Relaxed structures: HfOS

One point defect at a time was put into HfOS: O vacancy; Hf vacancy. The perfect cell has 24 atoms. Its lattice was held, and the atoms relaxed.

A neutral O vacancy in HfOS (P213), 24-atom cell, relaxed in PBEsol (Quantum ESPRESSO):
{"group": "R3", "cell": {"a": 7.987, "c": 19.564}, "sites": [["Hf", "3a", 0, 0, 0.1603], ["Hf", "3a", 0, 0, 0.6595], ["Hf", "9b", 0.0451, 0.5931, 0.1131], ["Hf", "9b", 0.0462, 0.5926, 0.6131], ["O", "3a", 0, 0, 0.9544], ["O", "9b", 0.1019, 0.7037, 0.3488], ["O", "9b", 0.1058, 0.7084, 0.8493], ["S", "3a", 0, 0, 0.2928], ["S", "3a", 0, 0, 0.7912], ["S", "9b", 0.0452, 0.4408, 0.7373], ["S", "9b", 0.0557, 0.2746, 0.5681]]}

A neutral Hf vacancy in HfOS (P213), 24-atom cell, spin-polarized, relaxed in PBEsol (Quantum ESPRESSO):
{"group": "R3", "cell": {"a": 7.987, "c": 19.564}, "sites": [["Hf", "3a", 0, 0, 0.339], ["Hf", "9b", 0.1166, 0.7365, 0.7225], ["Hf", "9b", 0.1166, 0.7359, 0.2192], ["O", "3a", 0, 0, 0.0512], ["O", "3a", 0, 0, 0.5407], ["O", "9b", 0.0331, 0.7667, 0.3176], ["O", "9b", 0.0378, 0.7525, 0.8159], ["S", "3a", 0, 0, 0.2085], ["S", "3a", 0, 0, 0.7007], ["S", "9b", 0.0976, 0.3745, 0.6017], ["S", "9b", 0.0994, 0.3932, 0.0964]]}
